Relaxed structures: Gd4RhIn

In Gd4RhIn, one In atom in 4 was replaced by Ga or Ge. All runs used one cell of 24 atoms, in which the atoms and the lattice relaxed.

Gd4RhIn (F-43m), spin-polarized, relaxed in r2SCAN:
{"group": "F-43m", "cell": {"a": 13.764}, "sites": [["Gd", "16e", 0.0986, 0.0986, 0.0986], ["Gd", "24f", 0, 0, 0.3127], ["Gd", "24g", 0.0573, 0.25, 0.75], ["In", "16e", 0.1685, 0.1685, 0.3315], ["Rh", "16e", 0.1091, 0.1091, 0.8909]]}

Ga substituting for In in Gd4RhIn (F-43m), 1 in 4, spin-polarized, relaxed in PBEsol:
{"group": "R3m", "cell": {"a": 9.542, "c": 23.423}, "sites": [["Ga", "3a", 0, 0, 0.3344], ["Gd", "3a", 0, 0, 0.0996], ["Gd", "9b", 0.0651, 0.5326, 0.6337], ["Gd", "9b", 0.0778, 0.5389, 0.4806], ["Gd", "9b", 0.0817, 0.5409, 0.2295], ["Gd", "9b", 0.2047, 0.4094, 0.3527], ["Gd", "9b", 0.2097, 0.4194, 0.102], ["In", "9b", 0.1083, 0.2166, 0.2236], ["Rh", "3a", 0, 0, 0.892], ["Rh", "9b", 0.1887, 0.3774, 0.7026]]}

Ga substituting for In in Gd4RhIn (F-43m), 1 in 4, spin-polarized, relaxed in r2SCAN:
{"group": "R3m", "cell": {"a": 9.693, "c": 23.752}, "sites": [["Ga", "3a", 0, 0, 0.3346], ["Gd", "3a", 0, 0, 0.0986], ["Gd", "9b", 0.0672, 0.5336, 0.6338], ["Gd", "9b", 0.0761, 0.538, 0.4809], ["Gd", "9b", 0.0836, 0.5418, 0.229], ["Gd", "9b", 0.2033, 0.4066, 0.3523], ["Gd", "9b", 0.2106, 0.4211, 0.1027], ["In", "9b", 0.1075, 0.2149, 0.2239], ["Rh", "3a", 0, 0, 0.8911], ["Rh", "9b", 0.1878, 0.3756, 0.7027]]}

Ge substituting for In in Gd4RhIn (F-43m), 1 in 4, spin-polarized, relaxed in PBEsol:
{"group": "R3m", "cell": {"a": 9.509, "c": 23.579}, "sites": [["Gd", "3a", 0, 0, 0.0995], ["Gd", "9b", 0.0641, 0.532, 0.6337], ["Gd", "9b", 0.0789, 0.5394, 0.4802], ["Gd", "9b", 0.0809, 0.5404, 0.2298], ["Gd", "9b", 0.2036, 0.4073, 0.3523], ["Gd", "9b", 0.2092, 0.4185, 0.1021], ["Ge", "3a", 0, 0, 0.3393], ["In", "9b", 0.1087, 0.2174, 0.2223], ["Rh", "3a", 0, 0, 0.8921], ["Rh", "9b", 0.1888, 0.3777, 0.7026]]}

Ge substituting for In in Gd4RhIn (F-43m), 1 in 4, spin-polarized, relaxed in r2SCAN:
{"group": "R3m", "cell": {"a": 9.648, "c": 23.932}, "sites": [["Gd", "3a", 0, 0, 0.0987], ["Gd", "9b", 0.0654, 0.5327, 0.6338], ["Gd", "9b", 0.0759, 0.5379, 0.4806], ["Gd", "9b", 0.0826, 0.5413, 0.229], ["Gd", "9b", 0.2016, 0.4033, 0.3516], ["Gd", "9b", 0.2095, 0.4189, 0.1033], ["Ge", "3a", 0, 0, 0.3409], ["In", "9b", 0.1084, 0.2167, 0.222], ["Rh", "3a", 0, 0, 0.8914], ["Rh", "9b", 0.1879, 0.3758, 0.7028]]}
